Relaxed structures: Co4NiPtGa6

Hydrostatic pressure was applied to Co4NiPtGa6. The atoms and the lattice relaxed at each pressure.

Co4NiPtGa6 (I4/mmm), relaxed in r2SCAN+SOC:
{"group": "I4/mmm", "cell": {"a": 3.885, "c": 19.353}, "sites": [["Co", "4e", 0, 0, 0.1719], ["Co", "4e", 0, 0, 0.3295], ["Ga", "4d", 0, 0.5, 0.25], ["Ga", "8g", 0, 0.5, 0.0924], ["Ni", "2b", 0, 0, 0.5], ["Pt", "2a", 0, 0, 0]]}

Co4NiPtGa6 (I4/mmm), relaxed in HISS:
{"group": "I4/mmm", "cell": {"a": 3.892, "c": 18.886}, "sites": [["Co", "4e", 0, 0, 0.1714], ["Co", "4e", 0, 0, 0.3289], ["Ga", "4d", 0, 0.5, 0.25], ["Ga", "8g", 0, 0.5, 0.0933], ["Ni", "2b", 0, 0, 0.5], ["Pt", "2a", 0, 0, 0]]}

Co4NiPtGa6 (I4/mmm), at 5 GPa, relaxed in r2SCAN:
{"group": "I4/mmm", "cell": {"a": 3.858, "c": 19.164}, "sites": [["Co", "4e", 0, 0, 0.1718], ["Co", "4e", 0, 0, 0.3295], ["Ga", "4d", 0, 0.5, 0.25], ["Ga", "8g", 0, 0.5, 0.0923], ["Ni", "2b", 0, 0, 0.5], ["Pt", "2a", 0, 0, 0]]}

Co4NiPtGa6 (I4/mmm), at 5 GPa, relaxed in PBEsol:
{"group": "I4/mmm", "cell": {"a": 3.846, "c": 19.166}, "sites": [["Co", "4e", 0, 0, 0.1716], ["Co", "4e", 0, 0, 0.3295], ["Ga", "4d", 0, 0.5, 0.25], ["Ga", "8g", 0, 0.5, 0.0922], ["Ni", "2b", 0, 0, 0.5], ["Pt", "2a", 0, 0, 0]]}

Co4NiPtGa6 (I4/mmm), at 5 GPa, relaxed in r2SCAN+SOC:
{"group": "I4/mmm", "cell": {"a": 3.856, "c": 19.175}, "sites": [["Co", "4e", 0, 0, 0.1718], ["Co", "4e", 0, 0, 0.3294], ["Ga", "4d", 0, 0.5, 0.25], ["Ga", "8g", 0, 0.5, 0.0923], ["Ni", "2b", 0, 0, 0.5], ["Pt", "2a", 0, 0, 0]]}

Co4NiPtGa6 (I4/mmm), at 5 GPa, relaxed in HSE06:
{"group": "I4/mmm", "cell": {"a": 3.871, "c": 18.988}, "sites": [["Co", "4e", 0, 0, 0.1715], ["Co", "4e", 0, 0, 0.3291], ["Ga", "4d", 0, 0.5, 0.25], ["Ga", "8g", 0, 0.5, 0.0928], ["Ni", "2b", 0, 0, 0.5], ["Pt", "2a", 0, 0, 0]]}

Co4NiPtGa6 (I4/mmm), at 5 GPa, relaxed in HISS:
{"group": "I4/mmm", "cell": {"a": 3.863, "c": 18.732}, "sites": [["Co", "4e", 0, 0, 0.1713], ["Co", "4e", 0, 0, 0.3289], ["Ga", "4d", 0, 0.5, 0.25], ["Ga", "8g", 0, 0.5, 0.0931], ["Ni", "2b", 0, 0, 0.5], ["Pt", "2a", 0, 0, 0]]}

Co4NiPtGa6 (I4/mmm), at 10 GPa, relaxed in r2SCAN:
{"group": "I4/mmm", "cell": {"a": 3.831, "c": 19.012}, "sites": [["Co", "4e", 0, 0, 0.1717], ["Co", "4e", 0, 0, 0.3294], ["Ga", "4d", 0, 0.5, 0.25], ["Ga", "8g", 0, 0.5, 0.0923], ["Ni", "2b", 0, 0, 0.5], ["Pt", "2a", 0, 0, 0]]}

Co4NiPtGa6 (I4/mmm), at 10 GPa, relaxed in PBEsol:
{"group": "I4/mmm", "cell": {"a": 3.819, "c": 19.015}, "sites": [["Co", "4e", 0, 0, 0.1716], ["Co", "4e", 0, 0, 0.3295], ["Ga", "4d", 0, 0.5, 0.25], ["Ga", "8g", 0, 0.5, 0.0921], ["Ni", "2b", 0, 0, 0.5], ["Pt", "2a", 0, 0, 0]]}

Co4NiPtGa6 (I4/mmm), at 10 GPa, relaxed in r2SCAN+SOC:
{"group": "I4/mmm", "cell": {"a": 3.83, "c": 19.019}, "sites": [["Co", "4e", 0, 0, 0.1717], ["Co", "4e", 0, 0, 0.3294], ["Ga", "4d", 0, 0.5, 0.25], ["Ga", "8g", 0, 0.5, 0.0922], ["Ni", "2b", 0, 0, 0.5], ["Pt", "2a", 0, 0, 0]]}

Co4NiPtGa6 (I4/mmm), at 10 GPa, relaxed in HSE06:
{"group": "I4/mmm", "cell": {"a": 3.844, "c": 18.84}, "sites": [["Co", "4e", 0, 0, 0.1715], ["Co", "4e", 0, 0, 0.3291], ["Ga", "4d", 0, 0.5, 0.25], ["Ga", "8g", 0, 0.5, 0.0927], ["Ni", "2b", 0, 0, 0.5], ["Pt", "2a", 0, 0, 0]]}

Co4NiPtGa6 (I4/mmm), at 10 GPa, relaxed in HISS:
{"group": "I4/mmm", "cell": {"a": 3.837, "c": 18.599}, "sites": [["Co", "4e", 0, 0, 0.1713], ["Co", "4e", 0, 0, 0.3289], ["Ga", "4d", 0, 0.5, 0.25], ["Ga", "8g", 0, 0.5, 0.093], ["Ni", "2b", 0, 0, 0.5], ["Pt", "2a", 0, 0, 0]]}

Co4NiPtGa6 (I4/mmm), at 15 GPa, relaxed in r2SCAN:
{"group": "I4/mmm", "cell": {"a": 3.807, "c": 18.875}, "sites": [["Co", "4e", 0, 0, 0.1717], ["Co", "4e", 0, 0, 0.3294], ["Ga", "4d", 0, 0.5, 0.25], ["Ga", "8g", 0, 0.5, 0.0922], ["Ni", "2b", 0, 0, 0.5], ["Pt", "2a", 0, 0, 0]]}

Co4NiPtGa6 (I4/mmm), at 15 GPa, relaxed in PBEsol:
{"group": "I4/mmm", "cell": {"a": 3.795, "c": 18.878}, "sites": [["Co", "4e", 0, 0, 0.1715], ["Co", "4e", 0, 0, 0.3294], ["Ga", "4d", 0, 0.5, 0.25], ["Ga", "8g", 0, 0.5, 0.0921], ["Ni", "2b", 0, 0, 0.5], ["Pt", "2a", 0, 0, 0]]}

Co4NiPtGa6 (I4/mmm), at 15 GPa, relaxed in r2SCAN+SOC:
{"group": "I4/mmm", "cell": {"a": 3.806, "c": 18.882}, "sites": [["Co", "4e", 0, 0, 0.1716], ["Co", "4e", 0, 0, 0.3293], ["Ga", "4d", 0, 0.5, 0.25], ["Ga", "8g", 0, 0.5, 0.0922], ["Ni", "2b", 0, 0, 0.5], ["Pt", "2a", 0, 0, 0]]}

Co4NiPtGa6 (I4/mmm), at 15 GPa, relaxed in HSE06:
{"group": "I4/mmm", "cell": {"a": 3.82, "c": 18.707}, "sites": [["Co", "4e", 0, 0, 0.1714], ["Co", "4e", 0, 0, 0.3291], ["Ga", "4d", 0, 0.5, 0.25], ["Ga", "8g", 0, 0.5, 0.0926], ["Ni", "2b", 0, 0, 0.5], ["Pt", "2a", 0, 0, 0]]}

Co4NiPtGa6 (I4/mmm), at 15 GPa, relaxed in HISS:
{"group": "I4/mmm", "cell": {"a": 3.813, "c": 18.485}, "sites": [["Co", "4e", 0, 0, 0.1713], ["Co", "4e", 0, 0, 0.3289], ["Ga", "4d", 0, 0.5, 0.25], ["Ga", "8g", 0, 0.5, 0.0929], ["Ni", "2b", 0, 0, 0.5], ["Pt", "2a", 0, 0, 0]]}
